Relaxed structures: In3Al3As4Sb2

One point defect at a time was put into In3Al3As4Sb2: As vacancy (site 2 of 4); As vacancy (site 4 of 4); O interstitial. The perfect cell has 36 atoms. Its lattice was held, and the atoms relaxed.

A neutral As vacancy (site 2 of 4) in In3Al3As4Sb2 (Cm), 36-atom cell, relaxed in r2SCAN:
35
Lattice="7.9287 6.3899 -0.0113 -7.9287 6.3899 0.0113 -2.7733 0 9.836" pbc="T T T"
As 4.801 4.26 0.096
As -2.974 6.434 0.114
As 4.955 8.476 0.103
As 1.467 1.951 0.686
As 1.467 6.569 0.686
In -6.617 5.88 1.994
In 1.311 9.03 1.983
In 1.277 4.26 2.115
In -2.661 2.108 2.745
In -2.661 6.412 2.745
In -2.756 10.65 2.733
Sb 6.832 6.339 3.423
Sb -1.097 8.571 3.434
Sb -1.145 4.26 3.489
As 2.983 4.26 4.139
As -4.919 6.359 4.097
As 3.01 8.551 4.086
Al 2.873 6.408 5.422
Al -5.055 8.502 5.433
Al -4.96 4.26 5.468
Al -0.917 4.26 6.12
Al -8.885 6.389 6.093
Al -0.956 8.521 6.082
Sb 0.517 2.112 6.719
Sb 0.517 6.408 6.719
Sb 0.512 10.65 6.725
As 4.719 6.361 7.12
As -3.209 8.548 7.132
As -3.162 4.26 7.195
In -3.295 2.085 8.735
In -3.295 6.434 8.735
In -3.401 10.65 8.852
Al -6.593 4.26 9.214
Al 0.855 6.402 9.335
Al -7.074 8.508 9.346

A neutral As vacancy (site 2 of 4) in In3Al3As4Sb2 (Cm), 36-atom cell, relaxed in PBEsol:
35
Lattice="7.9018 6.3745 -0.0099 -7.9018 6.3745 0.0099 -2.7622 0 9.8023" pbc="T T T"
As 4.801 4.25 0.103
As -2.978 6.419 0.125
As 4.924 8.455 0.115
As 1.45 1.954 0.683
As 1.45 6.545 0.683
In -6.565 5.859 1.936
In 1.337 9.015 1.926
In 1.272 4.25 2.114
In -2.641 2.089 2.74
In -2.641 6.411 2.74
In -2.729 10.624 2.73
Sb 6.848 6.318 3.4
Sb -1.054 8.556 3.41
Sb -1.144 4.25 3.48
As 2.982 4.25 4.122
As -4.909 6.343 4.065
As 2.993 8.531 4.055
Al -4.947 4.25 5.447
Al 2.866 6.395 5.399
Al -5.036 8.479 5.409
Al -0.912 4.25 6.104
Al -8.846 6.368 6.069
Al -0.944 8.506 6.059
Sb 0.521 2.106 6.694
Sb 0.521 6.393 6.694
Sb 0.514 10.624 6.725
As 4.705 6.349 7.104
As -3.197 8.525 7.114
As -3.157 4.25 7.174
In -3.302 2.09 8.708
In -3.302 6.41 8.708
In -3.381 10.624 8.819
Al -6.687 4.25 9.261
Al 0.855 6.382 9.307
Al -7.047 8.491 9.317

A neutral As vacancy (site 4 of 4) in In3Al3As4Sb2 (Cm), 36-atom cell, relaxed in r2SCAN:
35
Lattice="7.9287 6.3899 -0.0113 -7.9287 6.3899 0.0113 -2.7733 0 9.836" pbc="T T T"
As 4.939 4.274 0.049
As 4.939 8.506 0.049
As -3.059 6.39 0.282
As 1.464 6.39 0.527
As 1.49 2.176 0.594
As 1.49 10.604 0.594
In 1.151 4.33 2.143
In -6.335 6.39 2.145
In 1.151 8.45 2.143
In -2.567 2.106 2.67
In -2.567 10.674 2.67
In -3.545 6.39 3.19
Sb -1.374 4.462 3.465
Sb -8.85 6.39 3.454
Sb -1.374 8.318 3.465
As 3.072 4.338 4.014
As 3.072 8.442 4.014
Al -4.897 4.084 5.437
Al 2.953 6.39 5.435
Al -4.897 8.696 5.437
Al -0.883 4.259 6.059
Al -8.768 6.39 6.086
Al -0.883 8.521 6.059
Sb 0.634 2.134 6.672
Sb 0.578 6.39 6.702
Sb 0.634 10.645 6.672
As -3.13 4.269 7.142
As 4.821 6.39 7.085
As -3.13 8.511 7.142
In -3.352 2.106 8.716
In -3.352 10.673 8.716
In -3.483 6.39 8.771
Al -6.965 4.271 9.347
Al 0.944 6.39 9.316
Al -6.965 8.509 9.347

A neutral As vacancy (site 4 of 4) in In3Al3As4Sb2 (Cm), 36-atom cell, relaxed in PBEsol:
35
Lattice="7.9018 6.3745 -0.0099 -7.9018 6.3745 0.0099 -2.7622 0 9.8023" pbc="T T T"
As 4.925 4.256 0.046
As 4.925 8.493 0.046
As -3.055 6.374 0.381
As 1.45 6.374 0.51
As 1.478 2.195 0.575
As 1.478 10.554 0.575
In 1.138 4.336 2.14
In -6.355 6.374 2.072
In 1.138 8.413 2.14
In -2.558 2.123 2.658
In -2.558 10.626 2.658
Sb -8.829 6.374 3.433
In -3.688 6.374 3.403
Sb -1.396 4.505 3.46
Sb -1.396 8.244 3.46
As 3.062 4.316 3.991
As 3.062 8.433 3.991
Al -4.832 4.152 5.347
Al -4.832 8.597 5.347
Al 2.961 6.374 5.407
Al -0.857 4.245 6.047
Al -0.857 8.504 6.047
Al -8.719 6.374 6.067
Sb 0.676 2.119 6.628
Sb 0.676 10.63 6.628
Sb 0.601 6.374 6.676
As -3.107 4.269 7.122
As 4.817 6.374 7.062
As -3.107 8.48 7.122
In -3.35 2.106 8.668
In -3.35 10.643 8.668
In -3.504 6.374 8.757
Al -6.926 4.279 9.312
Al 0.953 6.374 9.286
Al -6.926 8.47 9.312

A neutral O interstitial in In3Al3As4Sb2 (Cm), 36-atom cell, relaxed in r2SCAN:
37
Lattice="7.9287 6.3899 -0.0113 -7.9287 6.3899 0.0113 -2.7733 0 9.836" pbc="T T T"
As -3.067 6.376 0.006
As 4.912 4.283 0.096
As 4.998 8.415 0.377
As 1.463 2.182 0.63
As 1.463 6.407 0.619
As 1.508 10.69 0.632
In 1.268 4.298 2.207
In -6.628 6.438 2.187
In 1.307 8.547 2.162
In -2.684 6.313 2.585
In -2.692 10.634 2.717
In -2.562 1.998 2.941
Sb -1.19 8.435 3.374
Sb -1.153 4.257 3.572
Sb -1.046 12.627 3.658
As -4.815 6.479 4.102
As 3.062 8.529 4.149
As 3.049 4.32 4.164
Al -4.968 4.336 5.347
Al 2.88 6.441 5.503
Al -5.017 8.577 5.472
Al -1.033 8.505 5.979
Al -0.949 4.375 6.2
Al -8.899 6.526 6.302
Sb 0.44 10.692 6.281
Sb 0.542 2.241 6.768
Sb 0.524 6.515 6.801
As -3.248 4.283 7.169
As 4.688 6.452 7.218
As -3.203 8.558 7.166
O 1.167 9.967 7.952
In -3.397 6.415 8.743
In -3.448 2.185 8.817
In -3.359 10.677 8.773
Al 0.941 6.434 9.418
Al -7.013 8.553 9.393
Al -6.896 4.113 9.567

A neutral O interstitial in In3Al3As4Sb2 (Cm), 36-atom cell, relaxed in PBEsol:
37
Lattice="7.9018 6.3745 -0.0099 -7.9018 6.3745 0.0099 -2.7622 0 9.8023" pbc="T T T"
As 4.895 4.278 0.096
As 4.986 8.393 0.402
As 1.449 2.192 0.63
As 1.45 6.403 0.62
As 1.5 10.682 0.626
In 1.262 4.302 2.202
In -6.598 6.438 2.179
In 1.31 8.544 2.15
In -2.687 6.254 2.537
In -2.682 10.576 2.702
In -2.537 1.942 2.959
Sb -1.186 8.371 3.348
Sb -1.154 4.223 3.563
Sb -1.014 12.536 3.674
As 3.042 4.33 4.144
As -4.785 6.485 4.08
As 3.054 8.527 4.134
Al -4.939 4.349 5.327
Al -4.992 8.577 5.446
Al 2.869 6.445 5.481
Al -1.041 8.485 5.951
Al -0.953 4.381 6.186
Al -8.868 6.518 6.316
Sb 0.442 10.665 6.252
Sb 0.544 2.253 6.733
Sb 0.524 6.511 6.779
As -3.243 4.279 7.16
As 4.659 6.449 7.208
As -3.198 8.55 7.152
O 1.181 9.865 7.908
In -3.383 6.411 8.715
In -3.349 10.662 8.75
In -3.444 2.188 8.799
Al 0.94 6.427 9.389
Al -6.992 8.543 9.355
Al -6.874 4.088 9.514
As -5.834 6.358 9.769
